Relaxed structures: Sn2HfF8

One point defect at a time was put into a sheet of Sn2HfF8: F vacancy (site 3 of 3); Sn vacancy. The perfect cell has 33 atoms. Its lattice was held, and the atoms relaxed.

A sheet of Sn2HfF8, relaxed in r2SCAN+D3(BJ):
33
Lattice="-10.3611 -6.1492 0 7.4651 -5.546 0 0 0 16.0083" pbc="T T F"
Sn -1.336 -8.239 6.423
Sn -2.859 -2.492 6.423
Sn 3.083 -2.291 6.423
F -3.191 -6.861 6.706
F 2.751 -6.66 6.706
F 1.228 -0.912 6.706
F -2.732 -10.019 6.916
F -5.976 -6.589 6.916
F -0.034 -6.388 6.916
F 5.908 -6.187 6.916
F -4.255 -4.272 6.916
F 1.687 -4.071 6.916
F 0.224 -9.397 7.52
F -1.299 -3.65 7.52
F 4.643 -3.449 7.52
Hf -4.419 -5.948 8.004
Hf 1.523 -5.747 8.004
Hf 0 0 8.004
F -1.596 -8.045 8.488
F -3.12 -2.298 8.488
F 2.823 -2.097 8.488
F -4.583 -7.624 9.093
F 1.359 -7.423 9.093
F -8.804 -5.509 9.093
F -2.862 -5.308 9.093
F 3.08 -5.107 9.093
F -0.164 -1.676 9.093
F -5.647 -5.036 9.303
F 0.295 -4.835 9.303
F 6.237 -4.634 9.303
Sn -0.037 -9.203 9.585
Sn -1.56 -3.456 9.585
Sn 4.382 -3.255 9.585

A neutral F vacancy (site 3 of 3) in a sheet of Sn2HfF8, 33-atom cell, spin-polarized, relaxed in HSE06:
32
Lattice="-10.6517 -6.1408 0 7.8477 -5.8302 0 0 0 16.0083" pbc="T T F"
Sn -1.324 -8.387 6.478
Sn 3.163 -2.349 6.478
Sn -2.857 -2.562 6.63
F 3.173 -7.042 6.713
F 0.327 -6.69 6.754
F 2.015 -4.419 6.754
F -2.622 -10.26 6.908
F -3.249 -6.931 6.853
F -6.071 -6.706 6.908
F 1.212 -0.925 6.853
F 6.269 -6.461 6.956
F -4.337 -4.343 6.956
F -5.838 -9.615 7.455
F 0.231 -9.643 7.455
Hf 1.843 -6.054 7.904
Hf -2.843 -11.904 8.054
Hf -4.56 -6.019 8.054
F -1.439 -8.158 8.531
F 2.91 -2.304 8.531
F -3.177 -2.324 8.672
F 1.603 -7.713 9.01
F 3.362 -5.345 9.01
F 0.573 -5.11 9.087
F -4.147 -10.885 9.204
F -4.77 -7.658 9.186
F -9.182 -5.4 9.186
F -3.09 -5.343 9.222
F -5.912 -5.065 9.204
F -0.262 -1.536 9.222
Sn -1.436 -3.618 9.385
Sn 0.151 -9.447 9.54
Sn 4.603 -3.454 9.54

A neutral F vacancy (site 3 of 3) in a sheet of Sn2HfF8, 33-atom cell, spin-polarized, relaxed in PBEsol:
32
Lattice="-10.5804 -6.1111 0 7.7842 -5.7831 0 0 0 16.0083" pbc="T T F"
Sn -1.317 -8.329 6.482
Sn 3.135 -2.336 6.482
F 3.107 -6.966 6.711
Sn -2.828 -2.556 6.66
F -3.209 -6.892 6.832
F 0.269 -6.614 6.764
F 1.952 -4.35 6.764
F 1.213 -0.939 6.832
F -2.619 -10.204 6.894
F -6.026 -6.659 6.894
F 6.211 -6.406 6.957
F -4.316 -4.316 6.957
F -5.792 -9.592 7.434
F 0.257 -9.581 7.434
Hf 1.798 -5.993 7.907
Hf -2.821 -11.837 8.046
Hf -4.521 -5.994 8.046
F -1.456 -8.121 8.555
F 2.896 -2.263 8.555
F -3.195 -2.283 8.709
F 1.565 -7.635 9.03
F 3.303 -5.296 9.03
F 0.514 -5.039 9.082
F -4.102 -10.832 9.223
F -4.704 -7.638 9.172
F -9.085 -5.404 9.172
F -3.038 -5.329 9.207
F -5.853 -5.059 9.223
F -0.234 -1.555 9.207
Sn -1.444 -3.584 9.376
Sn 0.14 -9.39 9.529
Sn 4.572 -3.425 9.529

A neutral F vacancy (site 3 of 3) in a sheet of Sn2HfF8, 33-atom cell, spin-polarized, relaxed in r2SCAN:
32
Lattice="-10.4191 -6.1517 0 7.5375 -5.5998 0 0 0 16.0083" pbc="T T F"
Sn -1.367 -8.22 6.421
Sn 3.042 -2.285 6.421
F 3.024 -6.877 6.642
Sn -2.708 -2.619 6.63
F -3.266 -6.798 6.75
F 1.132 -0.878 6.75
F 0.188 -6.505 6.825
F 1.849 -4.27 6.825
F -2.743 -9.999 6.932
F -6.071 -6.607 6.932
F 5.905 -6.203 6.994
F -4.328 -4.23 6.994
F -5.767 -9.507 7.486
F 0.122 -9.454 7.486
Hf 1.764 -5.941 7.934
Hf -2.936 -11.667 8.039
Hf -4.53 -5.94 8.039
F -1.569 -7.942 8.468
F 2.717 -2.173 8.468
F -3.124 -2.31 8.659
F 1.53 -7.632 8.983
F 3.315 -5.229 8.983
F -4.676 -7.61 9.135
F -8.917 -5.445 9.135
F -3.032 -5.298 9.189
F 0.561 -5.047 9.226
F -0.236 -1.535 9.189
F -4.163 -10.669 9.286
F -5.84 -5.053 9.286
Sn -1.421 -3.575 9.45
Sn -0.047 -9.206 9.57
Sn 4.366 -3.265 9.57

A neutral F vacancy (site 3 of 3) in a sheet of Sn2HfF8, 33-atom cell, spin-polarized, relaxed in r2SCAN+D3(BJ):
32
Lattice="-10.3611 -6.1492 0 7.4651 -5.546 0 0 0 16.0083" pbc="T T F"
Sn -1.375 -8.186 6.409
Sn 3.022 -2.269 6.409
F 2.984 -6.832 6.62
F -3.265 -6.767 6.723
Sn -2.664 -2.636 6.651
F 1.117 -0.869 6.723
F 0.153 -6.462 6.813
F 1.812 -4.229 6.813
F -2.766 -9.941 6.943
F -6.061 -6.579 6.943
F 5.829 -6.146 7.006
F -4.317 -4.208 7.006
F -5.74 -9.481 7.495
F 0.105 -9.41 7.495
Hf 1.735 -5.904 7.919
Hf -2.946 -11.614 8.041
Hf -4.511 -5.923 8.041
F -1.588 -7.894 8.456
F 2.68 -2.148 8.456
F -3.131 -2.289 8.665
F 1.488 -7.58 8.986
F 3.268 -5.184 8.986
F -4.645 -7.598 9.131
F -8.847 -5.457 9.131
F -3.001 -5.295 9.182
F 0.516 -4.999 9.199
F -0.216 -1.547 9.182
F -4.159 -10.633 9.314
F -5.801 -5.045 9.314
Sn -1.432 -3.552 9.49
Sn -0.084 -9.148 9.577
Sn 4.315 -3.226 9.577

A neutral Sn vacancy in a sheet of Sn2HfF8, 33-atom cell, relaxed in HSE06:
32
Lattice="-10.6517 -6.1408 0 7.8477 -5.8302 0 0 0 16.0083" pbc="T T F"
F -1.932 -3.25 6.138
Sn -1.253 -8.391 6.533
Sn 3.187 -2.415 6.533
F 0.487 -6.856 6.709
F 2.219 -4.524 6.709
F -2.935 -6.658 6.845
F 1.042 -1.306 6.845
F -2.707 -10.628 6.952
F 3.367 -7.186 6.996
F 5.833 -6.552 6.969
F -5.743 -6.518 6.952
F -4.375 -3.9 6.969
F 0.228 -9.786 7.471
F -5.702 -9.571 7.471
Sn -2.852 -2.566 7.639
Hf 1.865 -6.07 7.961
Hf -4.28 -5.738 7.996
Hf -0.228 -0.283 7.996
F -1.344 -8.202 8.571
F -2.718 -4.473 8.6
F 2.979 -2.382 8.571
F -0.988 -2.144 8.6
F 0.596 -5.127 8.999
F 1.482 -7.748 9.075
F 3.36 -5.22 9.075
F 6.322 -5.116 9.214
F -5.61 -4.783 9.214
F 4.271 -7.858 9.306
F -4.245 -7.147 9.316
F -9.52 -6.051 9.316
Sn 0.276 -9.523 9.533
Sn 4.711 -3.552 9.533

A neutral Sn vacancy in a sheet of Sn2HfF8, 33-atom cell, relaxed in PBEsol:
32
Lattice="-10.5804 -6.1111 0 7.7842 -5.7831 0 0 0 16.0083" pbc="T T F"
F -1.879 -3.261 6.196
Sn -1.243 -8.323 6.531
Sn 3.151 -2.409 6.531
F -2.73 -10.563 6.846
F 0.456 -6.782 6.756
F -2.892 -6.624 6.845
F -5.714 -6.449 6.846
F 2.166 -4.481 6.756
F 1.049 -1.321 6.845
F 3.329 -7.13 7.026
F 5.791 -6.482 6.967
F -4.365 -3.892 6.967
F 0.228 -9.744 7.435
F -5.644 -9.518 7.435
Sn -2.829 -2.555 7.681
Hf 1.843 -6.027 8.029
Hf -4.284 -5.731 7.966
Hf -0.209 -0.245 7.966
F -1.399 -8.201 8.592
F -2.734 -4.488 8.639
F 2.988 -2.295 8.592
F -0.951 -2.088 8.639
F 1.451 -7.713 9.102
F 3.345 -5.164 9.102
F 0.578 -5.087 9.076
F -4.329 -7.238 9.202
F -9.359 -5.878 9.202
F 6.341 -5.035 9.228
F -5.592 -4.836 9.228
F 4.228 -7.798 9.359
Sn -5.863 -9.558 9.512
Sn 0.203 -9.523 9.512

A neutral Sn vacancy in a sheet of Sn2HfF8, 33-atom cell, relaxed in r2SCAN:
32
Lattice="-10.4191 -6.1517 0 7.5375 -5.5998 0 0 0 16.0083" pbc="T T F"
F -1.85 -3.257 6.141
Sn -7.292 -8.464 6.466
Sn -1.317 -8.294 6.466
F 0.315 -6.674 6.705
F 2.048 -4.342 6.705
F -2.963 -6.607 6.758
F 1.036 -1.223 6.758
F -2.778 -10.343 7.017
F 3.157 -6.976 6.977
F -5.752 -6.474 7.017
F 5.584 -6.303 6.984
F -4.324 -3.894 6.984
F 0.121 -9.645 7.521
F -5.583 -9.451 7.521
Sn -2.77 -2.573 7.644
Hf 1.668 -5.87 7.966
Hf -4.237 -5.717 8.014
Hf -0.183 -0.261 8.014
F -1.467 -8.014 8.503
F 2.816 -2.249 8.503
F -2.641 -4.491 8.594
F -0.896 -2.143 8.594
F 0.393 -4.923 8.993
F 1.301 -7.55 9.075
F 3.17 -5.034 9.075
F 4.043 -7.635 9.317
F -4.193 -7.176 9.284
F -9.193 -6.034 9.284
F 6.077 -4.945 9.297
F -5.482 -4.758 9.297
Sn 0.071 -9.293 9.57
Sn 4.484 -3.352 9.57

A neutral Sn vacancy in a sheet of Sn2HfF8, 33-atom cell, relaxed in r2SCAN+D3(BJ):
32
Lattice="-10.3611 -6.1492 0 7.4651 -5.546 0 0 0 16.0083" pbc="T T F"
F -1.828 -3.257 6.15
Sn -7.251 -8.445 6.45
Sn -1.323 -8.263 6.45
F -2.967 -6.59 6.732
F 0.274 -6.622 6.716
F 2 -4.299 6.716
F 1.034 -1.205 6.732
F -2.799 -10.279 7.003
F 3.108 -6.925 6.99
F -5.747 -6.45 7.003
F 5.524 -6.244 6.99
F -4.311 -3.888 6.99
F 0.103 -9.604 7.531
F -5.556 -9.423 7.531
Sn -2.749 -2.573 7.653
Hf 1.622 -5.82 7.985
Hf -4.228 -5.712 8.009
Hf -0.171 -0.251 8.009
F -1.501 -7.979 8.488
F 2.787 -2.207 8.488
F -2.626 -4.499 8.592
F -0.87 -2.135 8.592
F 0.349 -4.875 9.016
F 1.259 -7.503 9.086
F 3.128 -4.987 9.086
F 4.001 -7.588 9.33
F -4.203 -7.2 9.253
F -9.1 -5.995 9.253
F 6.037 -4.896 9.316
F -5.454 -4.769 9.316
Sn -5.921 -9.445 9.579
Sn 0.019 -9.248 9.579
